Relaxed structures: TiCo7

Biaxial strain was applied to TiCo7 in the (001) plane. Positive strain is tensile. The atoms and the rest of the lattice relaxed, so that the only stress is the imposed one.

TiCo7 (Fm-3m), spin-polarized, relaxed in LDA (Quantum ESPRESSO):
{"group": "Fm-3m", "cell": {"a": 6.924}, "sites": [["Co", "4b", 0, 0, 0.5], ["Co", "24d", 0, 0.25, 0.25], ["Ti", "4a", 0, 0, 0]]}

TiCo7 (Fm-3m), -0.75% biaxial strain in the (001) plane, spin-polarized, relaxed in PBEsol (VASP):
{"group": "I4/mmm", "cell": {"a": 4.913, "c": 7.063}, "sites": [["Co", "2b", 0, 0, 0.5], ["Co", "4c", 0, 0.5, 0], ["Co", "8f", 0.25, 0.25, 0.25], ["Ti", "2a", 0, 0, 0]]}

TiCo7 (Fm-3m), -0.75% biaxial strain in the (001) plane, spin-polarized, relaxed in LDA (Quantum ESPRESSO):
{"group": "I4/mmm", "cell": {"a": 4.859, "c": 6.986}, "sites": [["Co", "2b", 0, 0, 0.5], ["Co", "4c", 0, 0.5, 0], ["Co", "8f", 0.25, 0.25, 0.25], ["Ti", "2a", 0, 0, 0]]}

TiCo7 (Fm-3m), -1.5% biaxial strain in the (001) plane, spin-polarized, relaxed in PBEsol (VASP):
{"group": "I4/mmm", "cell": {"a": 4.876, "c": 7.126}, "sites": [["Co", "2b", 0, 0, 0.5], ["Co", "4c", 0, 0.5, 0], ["Co", "8f", 0.25, 0.25, 0.25], ["Ti", "2a", 0, 0, 0]]}

TiCo7 (Fm-3m), -1.5% biaxial strain in the (001) plane, spin-polarized, relaxed in LDA (Quantum ESPRESSO):
{"group": "I4/mmm", "cell": {"a": 4.823, "c": 7.047}, "sites": [["Co", "2b", 0, 0, 0.5], ["Co", "4c", 0, 0.5, 0], ["Co", "8f", 0.25, 0.25, 0.25], ["Ti", "2a", 0, 0, 0]]}

TiCo7 (Fm-3m), -2.25% biaxial strain in the (001) plane, spin-polarized, relaxed in PBEsol (VASP):
{"group": "I4/mmm", "cell": {"a": 4.838, "c": 7.191}, "sites": [["Co", "2b", 0, 0, 0.5], ["Co", "4c", 0, 0.5, 0], ["Co", "8f", 0.25, 0.25, 0.25], ["Ti", "2a", 0, 0, 0]]}

TiCo7 (Fm-3m), -2.25% biaxial strain in the (001) plane, spin-polarized, relaxed in LDA (Quantum ESPRESSO):
{"group": "I4/mmm", "cell": {"a": 4.786, "c": 7.11}, "sites": [["Co", "2b", 0, 0, 0.5], ["Co", "4c", 0, 0.5, 0], ["Co", "8f", 0.25, 0.25, 0.25], ["Ti", "2a", 0, 0, 0]]}

TiCo7 (Fm-3m), -2.25% biaxial strain in the (001) plane, other dimensions held, spin-polarized, relaxed in PBEsol (VASP):
{"group": "I4/mmm", "cell": {"a": 4.838, "c": 7.0}, "sites": [["Co", "2b", 0, 0, 0.5], ["Co", "4c", 0, 0.5, 0], ["Co", "8f", 0.25, 0.25, 0.25], ["Ti", "2a", 0, 0, 0]]}

TiCo7 (Fm-3m), -2.25% biaxial strain in the (001) plane, other dimensions held, spin-polarized, relaxed in LDA (Quantum ESPRESSO) (doubtful):
{"group": "I4/mmm", "cell": {"a": 4.786, "c": 6.924}, "sites": [["Co", "2b", 0, 0, 0.5], ["Co", "4c", 0, 0.5, 0], ["Co", "8f", 0.25, 0.25, 0.25], ["Ti", "2a", 0, 0, 0]]}
